Relaxed structures: TiNbNi2Zn2

Films of TiNbNi2Zn2 were cut with (10-10) or (11-20) faces. Each has the bulk's composition, and bare surfaces. The in-plane lattice was held at the bulk's, and all atoms relaxed.

TiNbNi2Zn2 (P-3m1), relaxed in r2SCAN+rVV10:
{"group": "P-3m1", "cell": {"a": 4.239, "c": 5.1}, "sites": [["Nb", "1b", 0, 0, 0.5], ["Ni", "2d", "1/3", "2/3", 0.2538], ["Ti", "1a", 0, 0, 0], ["Zn", "2d", "1/3", "2/3", 0.758]]}

The (10-10) surface of TiNbNi2Zn2 (P-3m1), 14.7 Å film, relaxed in r2SCAN:
24
Lattice="4.253 0 0 0 5.117 0 0 0 26.4316" pbc="T T F"
Zn 0 4.022 6.36
Ni 0 1.431 6.587
Nb 2.127 2.58 7.537
Ti 2.127 0.039 7.862
Zn 0 1.336 8.949
Ni 0 3.875 8.889
Ni 2.127 1.285 10.144
Zn 2.127 3.812 10.135
Nb 0 2.556 11.403
Ti 0 5.115 11.358
Zn 2.127 1.209 12.601
Ni 2.127 3.796 12.596
Ni 0 1.321 13.835
Zn 0 3.908 13.831
Nb 2.127 2.561 15.029
Ti 2.127 0.002 15.074
Zn 0 1.305 16.297
Ni 0 3.832 16.287
Ni 2.127 1.242 17.543
Zn 2.127 3.781 17.483
Ti 0 5.078 18.57
Nb 0 2.537 18.895
Ni 2.127 3.686 19.845
Zn 2.127 1.095 20.071

The (10-10) surface of TiNbNi2Zn2 (P-3m1), 14.7 Å film, relaxed in PBEsol:
24
Lattice="4.2299 0 0 0 5.0868 0 0 0 26.4316" pbc="T T F"
Zn 0 3.959 6.389
Ni 0 1.385 6.623
Nb 2.115 2.549 7.596
Ti 2.115 0.026 7.869
Ni 0 3.838 8.911
Zn 0 1.307 8.976
Ni 2.115 1.277 10.162
Zn 2.115 3.798 10.152
Nb 0 2.541 11.409
Ti 0 5.084 11.373
Zn 2.115 1.209 12.603
Ni 2.115 3.777 12.601
Ni 0 1.31 13.831
Zn 0 3.877 13.828
Nb 2.115 2.545 15.023
Ti 2.115 0.003 15.058
Zn 0 1.289 16.28
Ni 0 3.809 16.27
Ni 2.115 1.249 17.52
Zn 2.115 3.78 17.455
Ti 0 5.06 18.563
Nb 0 2.538 18.836
Ni 2.115 3.702 19.808
Zn 2.115 1.128 20.043

The (10-10) surface of TiNbNi2Zn2 (P-3m1), 14.7 Å film, relaxed in r2SCAN+rVV10:
24
Lattice="4.2385 0 0 0 5.1001 0 0 0 26.4316" pbc="T T F"
Zn 0 4.001 6.374
Ni 0 1.416 6.604
Nb 2.119 2.57 7.562
Ti 2.119 0.037 7.871
Ni 0 3.86 8.901
Zn 0 1.327 8.963
Zn 2.119 3.805 10.144
Ni 2.119 1.283 10.155
Nb 0 2.549 11.407
Ti 0 5.099 11.366
Zn 2.119 1.207 12.603
Ni 2.119 3.786 12.598
Ni 0 1.314 13.833
Zn 0 3.893 13.829
Nb 2.119 2.551 15.024
Ti 2.119 0.001 15.066
Zn 0 1.295 16.287
Ni 0 3.818 16.277
Ni 2.119 1.24 17.531
Zn 2.119 3.773 17.469
Ti 0 5.063 18.561
Nb 0 2.53 18.869
Ni 2.119 3.684 19.827
Zn 2.119 1.099 20.058

The (11-20) surface of TiNbNi2Zn2 (P-3m1), 8.5 Å film, relaxed in r2SCAN:
24
Lattice="5.117 0 0 0 7.3664 0 0 0 19.3448" pbc="T T F"
Zn 1.096 1.172 6.261
Zn 4.021 6.195 6.261
Nb 2.559 3.683 6.439
Ni 3.715 1.342 6.565
Ni 1.402 6.024 6.565
Ti 0 3.683 6.755
Nb 2.559 0 8.368
Ni 1.258 2.422 8.58
Ni 3.859 4.945 8.58
Ti 0 0 8.659
Zn 3.757 2.492 8.689
Zn 1.36 4.874 8.689
Zn 1.36 1.191 10.656
Ti 0 3.683 10.686
Zn 3.757 6.175 10.656
Ni 3.859 1.261 10.765
Ni 1.258 6.105 10.765
Nb 2.559 3.683 10.977
Ti 0 0 12.59
Ni 1.402 2.341 12.78
Ni 3.715 5.026 12.78
Nb 2.559 0 12.906
Zn 4.021 2.511 13.084
Zn 1.096 4.855 13.084

The (11-20) surface of TiNbNi2Zn2 (P-3m1), 8.5 Å film, relaxed in PBEsol:
24
Lattice="5.0868 0 0 0 7.3263 0 0 0 19.3448" pbc="T T F"
Zn 1.116 1.169 6.279
Zn 3.971 6.157 6.279
Nb 2.543 3.663 6.485
Ni 3.712 1.333 6.58
Ni 1.375 5.993 6.58
Ti 0 3.663 6.756
Nb 2.543 0 8.387
Ni 1.256 2.413 8.579
Ni 3.831 4.913 8.579
Ti 0 0 8.654
Zn 3.751 2.473 8.698
Zn 1.336 4.853 8.698
Zn 1.336 1.19 10.646
Zn 3.751 6.136 10.646
Ti 0 3.663 10.69
Ni 3.831 1.25 10.765
Ni 1.256 6.077 10.765
Nb 2.543 3.663 10.957
Ti 0 0 12.588
Ni 1.375 2.33 12.765
Ni 3.712 4.996 12.765
Nb 2.543 0 12.86
Zn 3.971 2.494 13.066
Zn 1.116 4.832 13.066

The (11-20) surface of TiNbNi2Zn2 (P-3m1), 8.5 Å film, relaxed in r2SCAN+rVV10:
24
Lattice="5.1001 0 0 0 7.3412 0 0 0 19.3448" pbc="T T F"
Zn 1.093 1.165 6.267
Zn 4.007 6.176 6.267
Nb 2.55 3.671 6.443
Ni 3.703 1.336 6.573
Ni 1.397 6.005 6.573
Ti 0 3.671 6.756
Nb 2.55 0 8.38
Ni 1.256 2.413 8.581
Ni 3.844 4.928 8.581
Ti 0 0 8.66
Zn 3.749 2.484 8.691
Zn 1.351 4.858 8.691
Zn 1.351 1.187 10.654
Ti 0 3.671 10.684
Zn 3.749 6.154 10.654
Ni 3.844 1.258 10.763
Ni 1.256 6.083 10.763
Nb 2.55 3.671 10.965
Ti 0 0 12.589
Ni 1.397 2.335 12.772
Ni 3.703 5.007 12.772
Nb 2.55 0 12.902
Zn 4.007 2.506 13.077
Zn 1.093 4.835 13.077
